Relaxed structures: ZrO2

In ZrO2 at 7.5 GPa, every O atom was replaced by S or Se. Each began in the structure of ZrO2, and the atoms and the lattice relaxed at 7.5 GPa within its symmetry.

ZrO2 (Pca21), at 7.5 GPa, relaxed in r2SCAN (VASP):
{"group": "Pca2_1", "cell": {"a": 5.232, "b": 5.024, "c": 5.035}, "sites": [["O", "4a", 0.1277, 0.0763, 0.8739], ["O", "4a", 0.2366, 0.5418, 0.4939], ["Zr", "4a", 0.0313, 0.2681, 0.2453]]}

ZrS2 (Pca21), at 7.5 GPa, relaxed in r2SCAN (VASP):
{"group": "Pca2_1", "cell": {"a": 6.347, "b": 5.926, "c": 6.002}, "sites": [["S", "4a", 0.1089, 0.0921, 0.8532], ["S", "4a", 0.2469, 0.575, 0.0052], ["Zr", "4a", 0.0594, 0.2825, 0.2546]]}

ZrS2 (Pca21), at 7.5 GPa, relaxed in PBEsol (Quantum ESPRESSO):
{"group": "Pca2_1", "cell": {"a": 6.315, "b": 5.817, "c": 5.889}, "sites": [["S", "4a", 0.1042, 0.0956, 0.8484], ["S", "4a", 0.247, 0.584, 0.0069], ["Zr", "4a", 0.062, 0.2859, 0.2577]]}

ZrSe2 (Pca21), at 7.5 GPa, relaxed in r2SCAN (VASP):
{"group": "Pca2_1", "cell": {"a": 6.621, "b": 6.217, "c": 6.272}, "sites": [["Se", "4a", 0.1064, 0.0918, 0.8525], ["Se", "4a", 0.2457, 0.5782, 0.0056], ["Zr", "4a", 0.0627, 0.2827, 0.2549]]}

ZrSe2 (Pca21), at 7.5 GPa, relaxed in PBEsol (Quantum ESPRESSO):
{"group": "Pca2_1", "cell": {"a": 6.585, "b": 6.116, "c": 6.135}, "sites": [["Se", "4a", 0.1006, 0.0951, 0.8469], ["Se", "4a", 0.2461, 0.587, 0.0075], ["Zr", "4a", 0.0658, 0.2855, 0.2586]]}
